Relaxed structures: VF4

Sheets with different numbers of (100) layers were taken from layered VF4, stacked as in the bulk. Each sheet stands free in vacuum, and its atoms and in-plane lattice relaxed.

VF4 (P21/c), spin-polarized, relaxed in r2SCAN+D3(BJ) (VASP):
{"group": "P2_1/c", "cell": {"a": 5.208, "b": 4.941, "c": 5.332, "beta": 118.19}, "sites": [["F", "4e", 0.1031, 0.1856, 0.353], ["F", "4e", 0.3529, 0.6233, 0.6365], ["V", "2a", 0, 0, 0]]}

VF4 (P21/c), spin-polarized, relaxed in PBE+D3(BJ) (GPAW):
{"group": "P2_1/c", "cell": {"a": 5.458, "b": 5.068, "c": 5.376, "beta": 118.35}, "sites": [["F", "4e", 0.0939, 0.1874, 0.3511], ["F", "4e", 0.3433, 0.6114, 0.6415], ["V", "2a", 0, 0, 0]]}

A sheet of VF4 (P21/c), 1 layer, spin-polarized, relaxed in r2SCAN+D3(BJ) (VASP):
10
Lattice="5.3264 0 0 0 4.9146 0 0 0 16.2983" pbc="T T F"
F 0.155 0.618 6.536
F 2.819 1.839 6.536
F 1.031 3.361 7.65
F 3.694 4.01 7.65
V 0 0 8.149
V 2.663 2.457 8.149
F 1.632 0.904 8.648
F 4.296 1.553 8.648
F 2.508 3.075 9.763
F 5.171 4.296 9.763

A sheet of VF4 (P21/c), 1 layer, spin-polarized, relaxed in PBE+D3(BJ) (GPAW):
10
Lattice="5.3768 0 0 0 5.0278 0 0 0 16.2983" pbc="T T F"
F 0.143 0.585 6.508
F 2.832 1.929 6.508
F 1.04 3.447 7.668
F 3.728 4.094 7.668
V 0 0 8.149
V 2.688 2.514 8.149
F 1.648 0.933 8.631
F 4.337 1.58 8.631
F 2.545 3.098 9.79
F 5.234 4.443 9.79

A sheet of VF4 (P21/c), 2 layers, spin-polarized, relaxed in r2SCAN+D3(BJ) (VASP):
20
Lattice="5.3269 0 0 0 4.9187 0 0 0 21.1011" pbc="T T F"
F 0.115 0.608 6.596
F 2.779 1.852 6.596
F 0.987 3.365 7.715
F 3.65 4.013 7.715
V 5.277 0.002 8.212
V 2.614 2.457 8.212
F 1.583 0.91 8.703
F 4.246 1.549 8.703
F 2.474 3.094 9.823
F 5.138 4.284 9.823
F 2.946 0.635 11.279
F 0.282 1.824 11.279
F 3.837 3.369 12.398
F 1.174 4.009 12.398
V 0.143 2.462 12.889
V 2.806 4.916 12.889
F 4.433 0.906 13.386
F 1.77 1.554 13.386
F 5.305 3.067 14.505
F 2.641 4.311 14.505

A sheet of VF4 (P21/c), 2 layers, spin-polarized, relaxed in PBE+D3(BJ) (GPAW):
20
Lattice="5.3732 0 0 0 5.054 0 0 0 21.1011" pbc="T T F"
F 0.127 0.551 6.493
F 2.814 1.976 6.493
F 1.005 3.459 7.686
F 3.692 4.122 7.686
V 5.337 0.003 8.145
V 2.65 2.524 8.145
F 1.62 0.944 8.603
F 4.306 1.583 8.603
F 2.54 3.107 9.79
F 5.227 4.474 9.79
F 2.927 0.58 11.311
F 0.24 1.947 11.311
F 3.847 3.471 12.498
F 1.161 4.11 12.498
V 0.13 2.53 12.957
V 2.817 5.051 12.957
F 4.462 0.932 13.415
F 1.775 1.595 13.415
F 5.34 3.078 14.608
F 2.653 4.503 14.608
